Ba2AgHgSb2 (P-6m2)

Ba2AgHgSb2 was built from Ba2AgHgAs2 (P-6m2; itself made from BaAgSb by substitution) by replacing As by Sb.

Structure relaxed by PBE in our DFT code. Relaxed separately: the machine-learned potential MACE-MPA-0, r2SCAN (our DFT code) and PBEsol (VASP).

Computing times, on virtual CPUs of a shared Intel Xeon (Granite Rapids) server
Method | k-points | One run
PBE (our DFT code) | 9×9×4 | 41 s on 1 CPU
PBEsol (VASP) | 9×9×4 | not given
r2SCAN (our DFT code) | 9×9×4 | 63 s on 1 CPU
MACE-MPA-0 | n/a | under 1 s on 1 CPU
One run is the wall time to compute the 6-atom cell from scratch, at fixed geometry with those k-points, plus any analysis of its bands, orbitals and charges, which differs between methods.

The density of states is a broadened average over interpolated bands, and can be 20% or more from the value at the Fermi level itself. PBE: This metal's shear constants change too much with the k-mesh or smearing to give.

The crystal is hexagonal (P-6m2). Its primitive cell in fractional coordinates:
a, b, c = 5.061, 5.061, 9.06 Å; α, β, γ = 90°, 90°, 120°
Sb 0.6667 0.3333 0
Sb 0.3333 0.6667 0.5
Ag 0.6667 0.3333 0.5
Ba 0 0 0.7447
Ba 0 0 0.2553
Hg 0.3333 0.6667 0

Formation energy (eV/atom): PBE gives −0.714, MACE-MPA-0 gives −0.709, r2SCAN gives −0.835
Volume per atom (Å³): PBE gives 33.50, MACE-MPA-0 gives 33.29, r2SCAN gives 33.00, PBEsol gives 31.76
Bulk modulus (GPa): PBE gives 33, MACE-MPA-0 gives 31
Density of states at E_F (states/eV per atom): PBE gives 0.44, r2SCAN gives 0.43, PBEsol gives 0.65

It has no band gap in PBE.

At 0 K, MACE-MPA-0 finds a vibration that is very soft or unstable.